Tl2SnPbTe3 (Cm)

Tl2SnPbTe3 was derived from Tl2Pb2S3 (C2/m) by replacing 50% of the Pb by Sn in an ordered pattern, then replacing S by Te.

Structure relaxed by r2SCAN in our DFT code. Relaxed separately: the hybrid HSE06 (our DFT code) and PBEsol (our DFT code).

Computing times, on virtual CPUs of a shared Intel Xeon server
Method | k-points | One run
r2SCAN (our DFT code) | 9×9×5 | 2.7 min on 4 CPUs
PBEsol (our DFT code) | 9×9×5 | 4.8 min on 2 CPUs
TASK (VASP) | 9×9×5 | not given
HSE06 (our DFT code) | 9×9×5 | 2.8 min on 16 CPUs
LC-ωPBE+SOC (our DFT code) | 5×5×3 | 11 min on 16 CPUs
One run is the wall time to compute the 7-atom cell from scratch, at fixed geometry with those k-points, plus any analysis of its bands, orbitals and charges, which differs between methods. Semilocal runs correct the energies, forces and stresses of LC-ωPBE+SOC (our DFT code) for a coarse k-mesh, and a single run's time leaves them out.

Spin-orbit coupling is left out of the properties listed below, though the crystal holds Pb, Te and Tl.

{"space_group": "Cm (No. 8)", "abc_angstrom": [15.293, 4.61, 7.176], "angles": [90, 91.98, 90], "sites": [["Te", "2a", 0.9946, 0, 0.0021], ["Te", "2a", 0.2754, 0, 0.7631], ["Te", "2a", 0.7275, 0, 0.2483], ["Tl", "2a", 0.1051, 0, 0.4065], ["Tl", "2a", 0.895, 0, 0.58], ["Sn", "2a", 0.3669, 0, 0.125], ["Pb", "2a", 0.6355, 0, 0.875]]}

At 0 K, r2SCAN finds a vibration that is very soft or unstable, though PBEsol finds no imaginary vibration at the zone centre.

Band gap (eV): r2SCAN gives 0.75, HSE06 gives 0.89, PBEsol gives 0.34
Formation energy (eV/atom): r2SCAN gives −0.343, HSE06 gives −0.327, PBEsol gives −0.247
Volume per atom (Å³): r2SCAN gives 36.12, HSE06 gives 36.62, PBEsol gives 33.34
Harmonic-mean electron mass (m_e): r2SCAN gives 0.165, HSE06 gives 0.170

In r2SCAN the gap is indirect; the valence edge is mainly Te p. LC-ωPBE typically makes a semiconductor's gap 4.5 eV too wide. The hybrid LC-ωPBE+SOC in our DFT code disagrees on the band gap, giving 3.87 eV. TASK in the program VASP disagrees on the band gap, giving 1.36 eV. r2SCAN+rVV10 in our DFT code has no result, as its electronic state failed the program's own checks.